Na2In2O3Se (Imm2)

This crystal was derived from Na2Bi2S3Se (Imm2; itself made from NaBiS2 by substitution) by replacing S by O, then replacing Bi by In.

We optimised the atoms and lattice with plane-wave PBE in VASP, keeping the symmetry. We then ran mBJ (VASP) on the result. For comparison we relaxed it with the machine-learned potential MACE-MPA-0.

Computing times, on virtual CPUs of a shared server
Method | k-points | One run
PBE (VASP) | 7×7×7 | 2.5 min on 4 CPUs
mBJ (VASP) | 7×7×7 | 11 min on 2 CPUs
MACE-MPA-0 | n/a | under 1 s on 1 CPU
One run is the wall time to compute the 8-atom cell from scratch, at fixed geometry with those k-points, plus any analysis of its bands, orbitals and charges, which differs between methods.

data_Na2In2O3Se
_symmetry_space_group_name_H-M 'Imm2'
_symmetry_Int_Tables_number 44
_cell_length_a 4.43
_cell_length_b 4.508
_cell_length_c 13.709
_cell_angle_alpha 90
_cell_angle_beta 90
_cell_angle_gamma 90
loop_
_atom_site_label
_atom_site_fract_x
_atom_site_fract_y
_atom_site_fract_z
Na1 0 0 0.0575
Na2 0 0.5 0.2746
O1 0.5 0 0.0598
O2 0 0 0.231
O3 0 0 0.6931
Se1 0.5 0 0.4272
In1 0.5 0 0.2192
In2 0 0 0.5375

Property | Method and value
Band gap (eV) | PBE gives 0.29, mBJ gives 1.86
Formation energy (eV/atom) | PBE gives −1.265, MACE-MPA-0 gives −1.364
Volume per atom (Å³) | PBE gives 17.11, MACE-MPA-0 gives 17.20
Bulk modulus (GPa) | MACE-MPA-0 gives 53

At 0 K, MACE-MPA-0 finds no imaginary vibration in a supercell of 64 atoms.